Relaxed structures: RuS2

In RuS2 at 6 GPa, every S atom was replaced by O, Se or Te. Each began in the structure of RuS2, and the atoms and the lattice relaxed at 6 GPa within its symmetry.

RuO2 (Pa-3), at 6 GPa, relaxed in r2SCAN (our DFT code):
{"group": "Pa-3", "cell": {"a": 4.808}, "sites": [["O", "8c", 0.1485, 0.6485, 0.8515], ["Ru", "4a", 0, 0, 0]]}

RuO2 (Pa-3), at 6 GPa, relaxed in PBEsol (VASP):
{"group": "Pa-3", "cell": {"a": 4.789}, "sites": [["O", "8c", 0.1482, 0.6482, 0.8518], ["Ru", "4a", 0, 0, 0]]}

RuSe2 (Pa-3), at 6 GPa, relaxed in r2SCAN (our DFT code):
{"group": "Pa-3", "cell": {"a": 5.898}, "sites": [["Ru", "4a", 0, 0, 0], ["Se", "8c", 0.1199, 0.6199, 0.8801]]}

RuTe2 (Pa-3), at 6 GPa, relaxed in r2SCAN (our DFT code):
{"group": "Pa-3", "cell": {"a": 6.347}, "sites": [["Ru", "4a", 0, 0, 0], ["Te", "8c", 0.127, 0.627, 0.873]]}

RuTe2 (Pa-3), at 6 GPa, relaxed in PBEsol (VASP):
{"group": "Pa-3", "cell": {"a": 6.289}, "sites": [["Ru", "4a", 0, 0, 0], ["Te", "8c", 0.1284, 0.6284, 0.8716]]}
